Relaxed structures: W2MoN3

One point defect at a time was put into W2MoN3: N vacancy (next to 6 W); Mo vacancy; W-on-Mo antisite. The perfect cell has 24 atoms. Its lattice was held, and the atoms relaxed.

A neutral N vacancy (next to 6 W) in W2MoN3 (P-6m2), 24-atom cell, relaxed in PBEsol (VASP):
{"group": "P-6m2", "cell": {"a": 5.696, "c": 8.595}, "sites": [["Mo", "1e", "2/3", "1/3", 0], ["Mo", "3j", 0.1684, 0.3367, 0], ["N", "2g", 0, 0, 0.1739], ["N", "3k", 0.0037, 0.5018, 0.5], ["N", "6n", 0.5009, 0.0018, 0.1698], ["W", "2i", "2/3", "1/3", 0.3329], ["W", "6n", 0.1646, 0.3292, 0.3349]]}
